Relaxed structures: K2AgCl

Shear strain was applied to K2AgCl between [001] and [100]. The strain is the decrease of the right angle between them, in hundredths of a radian. Indices refer to the conventional cell of the ordered crystal (Cmcm). Only the atoms relaxed in the strained cells.

K2AgCl (Cmcm), relaxed in r2SCAN (VASP):
{"group": "Cmcm", "cell": {"a": 4.505, "b": 25.846, "c": 4.651}, "sites": [["Ag", "4c", 0, 0.4702, 0.25], ["Cl", "4c", 0, 0.1917, 0.25], ["K", "4c", 0, 0.0718, 0.25], ["K", "4c", 0, 0.3122, 0.25]]}

K2AgCl (Cmcm), relaxed in GAM (VASP) (doubtful: the differences between the cells may be largely numerical noise or rounding):
{"group": "Cmcm", "cell": {"a": 4.621, "b": 26.307, "c": 4.793}, "sites": [["Ag", "4c", 0, 0.4643, 0.25], ["Cl", "4c", 0, 0.1917, 0.25], ["K", "4c", 0, 0.073, 0.25], ["K", "4c", 0, 0.3102, 0.25]]}

K2AgCl (Cmcm), +2.25% shear strain between [001] and [100], relaxed in r2SCAN (VASP):
{"group": "C2/c", "cell": {"a": 4.505, "b": 25.847, "c": 4.652, "beta": 91.29}, "sites": [["Ag", "4e", 0, 0.4702, 0.25], ["Cl", "4e", 0, 0.1918, 0.25], ["K", "4e", 0, 0.0718, 0.25], ["K", "4e", 0, 0.3122, 0.25]]}

K2AgCl (Cmcm), +2.25% shear strain between [001] and [100], relaxed in PBEsol (VASP):
{"group": "C2/c", "cell": {"a": 4.457, "b": 25.613, "c": 4.629, "beta": 91.29}, "sites": [["Ag", "4e", 0, 0.471, 0.25], ["Cl", "4e", 0, 0.1916, 0.25], ["K", "4e", 0, 0.0715, 0.25], ["K", "4e", 0, 0.3123, 0.25]]}

K2AgCl (Cmcm), +2.25% shear strain between [001] and [100], relaxed in GAM (VASP) (doubtful: the differences between the cells may be largely numerical noise or rounding):
{"group": "C2/c", "cell": {"a": 4.619, "b": 26.305, "c": 4.794, "beta": 91.29}, "sites": [["Ag", "4e", 0, 0.4643, 0.75], ["Cl", "4e", 0, 0.1917, 0.75], ["K", "4e", 0, 0.073, 0.75], ["K", "4e", 0, 0.3103, 0.75]]}

K2AgCl (Cmcm), +2.25% shear strain between [001] and [100], relaxed in LDA (SIESTA):
{"group": "C2/c", "cell": {"a": 4.303, "b": 24.959, "c": 4.521, "beta": 91.29}, "sites": [["Ag", "4e", 0, 0.4697, 0.25], ["Cl", "4e", 0, 0.1925, 0.25], ["K", "4e", 0, 0.0725, 0.25], ["K", "4e", 0, 0.3134, 0.25]]}

K2AgCl (Cmcm), +4.5% shear strain between [001] and [100], relaxed in r2SCAN (VASP):
{"group": "C2/c", "cell": {"a": 4.506, "b": 25.847, "c": 4.653, "beta": 92.58}, "sites": [["Ag", "4e", 0, 0.4703, 0.25], ["Cl", "4e", 0, 0.1918, 0.25], ["K", "4e", 0, 0.0719, 0.25], ["K", "4e", 0, 0.3123, 0.25]]}

K2AgCl (Cmcm), +4.5% shear strain between [001] and [100], relaxed in PBEsol (VASP):
{"group": "C2/c", "cell": {"a": 4.458, "b": 25.613, "c": 4.63, "beta": 92.58}, "sites": [["Ag", "4e", 0, 0.4711, 0.25], ["Cl", "4e", 0, 0.1916, 0.25], ["K", "4e", 0, 0.0716, 0.25], ["K", "4e", 0, 0.3123, 0.25]]}

K2AgCl (Cmcm), +4.5% shear strain between [001] and [100], relaxed in GAM (VASP) (doubtful: the differences between the cells may be largely numerical noise or rounding):
{"group": "C2/c", "cell": {"a": 4.62, "b": 26.305, "c": 4.795, "beta": 92.58}, "sites": [["Ag", "4e", 0, 0.4645, 0.25], ["Cl", "4e", 0, 0.1918, 0.25], ["K", "4e", 0, 0.0731, 0.25], ["K", "4e", 0, 0.3104, 0.25]]}

K2AgCl (Cmcm), +4.5% shear strain between [001] and [100], relaxed in LDA (SIESTA):
{"group": "C2/c", "cell": {"a": 4.304, "b": 24.959, "c": 4.522, "beta": 92.58}, "sites": [["Ag", "4e", 0, 0.4698, 0.75], ["Cl", "4e", 0, 0.1925, 0.75], ["K", "4e", 0, 0.0726, 0.75], ["K", "4e", 0, 0.3134, 0.75]]}

K2AgCl (Cmcm), +6.75% shear strain between [001] and [100], relaxed in r2SCAN (VASP):
{"group": "C2/c", "cell": {"a": 4.507, "b": 25.847, "c": 4.654, "beta": 93.87}, "sites": [["Ag", "4e", 0, 0.4705, 0.25], ["Cl", "4e", 0, 0.1919, 0.25], ["K", "4e", 0, 0.072, 0.25], ["K", "4e", 0, 0.3123, 0.25]]}

K2AgCl (Cmcm), +6.75% shear strain between [001] and [100], relaxed in PBEsol (VASP):
{"group": "C2/c", "cell": {"a": 4.46, "b": 25.613, "c": 4.632, "beta": 93.87}, "sites": [["Ag", "4e", 0, 0.4712, 0.75], ["Cl", "4e", 0, 0.1917, 0.75], ["K", "4e", 0, 0.0717, 0.75], ["K", "4e", 0, 0.3123, 0.75]]}

K2AgCl (Cmcm), +6.75% shear strain between [001] and [100], relaxed in GAM (VASP) (doubtful: the differences between the cells may be largely numerical noise or rounding):
{"group": "C2/c", "cell": {"a": 4.621, "b": 26.305, "c": 4.797, "beta": 93.87}, "sites": [["Ag", "4e", 0, 0.4647, 0.25], ["Cl", "4e", 0, 0.1918, 0.25], ["K", "4e", 0, 0.0732, 0.25], ["K", "4e", 0, 0.3104, 0.25]]}

K2AgCl (Cmcm), +6.75% shear strain between [001] and [100], relaxed in LDA (SIESTA):
{"group": "C2/c", "cell": {"a": 4.305, "b": 24.959, "c": 4.524, "beta": 93.87}, "sites": [["Ag", "4e", 0, 0.4699, 0.75], ["Cl", "4e", 0, 0.1926, 0.75], ["K", "4e", 0, 0.0728, 0.75], ["K", "4e", 0, 0.3135, 0.75]]}
